Orthorhombic BeZnSi2P4 from first principles

BeZnSi2P4 was derived from BeZnSi2P4 (I-4) by rearranging the Si and Zn atoms into a pattern of space group Aem2.

How was it computed?
Structure relaxed by r2SCAN in the program VASP. Also run on that structure: the hybrid HSE06 (VASP). Relaxed separately: PBEsol (VASP) and the machine-learned potential PET-MAD-S 1.6.

Computing times, on virtual CPUs of a shared AMD EPYC server
Method | k-points | One run
r2SCAN (VASP) | 5×5×4 | not given
r2SCAN (GPAW) | 5×5×4 | 9.5 min on 8 CPUs
PBEsol (VASP) | 5×5×4 | not given
LAK (VASP) | 5×5×4 | not given
HSE06 (VASP) | 3×3×3 | not given
sX-LDA (VASP) | 3×3×3 | not given
PET-MAD-S 1.6 | n/a | under 1 s on 1 CPU
One run is the wall time to compute the 16-atom cell from scratch, at fixed geometry with those k-points, plus any analysis of its bands, orbitals and charges, which differs between methods.

The formation energy's elemental references include orthorhombic P.

What does the calculation predict?
Property | r2SCAN | HSE06 | PBEsol | PET-MAD-S 1.6
Band gap (eV) | 0.25 | 0.67 | 0.00 | n/a
Formation energy (eV/atom) | −0.376 | n/a | −0.300 | −0.388
Volume per atom (Å³) | 17.83 | n/a | 17.65 | 17.87
Bulk modulus (GPa) | n/a | n/a | n/a | 86

What is known of its stability?
At 0 K, PET-MAD-S 1.6 finds no imaginary vibration in a supercell of 64 atoms. In r2SCAN another ordering, of space group C2, lies 42 meV/atom lower.

Where are the atoms?
The crystal is orthorhombic, Aem2 (No. 39), with a = 7.395 Å, b = 7.378 Å, c = 10.454 Å. Its sites are Be 4c (0.750, 1/4, 0.2505); Si 4c (0.246, 1/4, 0.2498), 4b (1/2, 0, 0.4909); Zn 4a (0, 0, 0.0074); P 8d (0.747, 0.005, 0.3694), 4c (0.504, 1/4, 0.1238), 4c (0.006, 1/4, 0.6388). Be has 4 P at 2.15 to 2.25 Å; Zn has 4 P at 2.30 to 2.36 Å; Si has 4 P at 2.20 to 2.32 Å.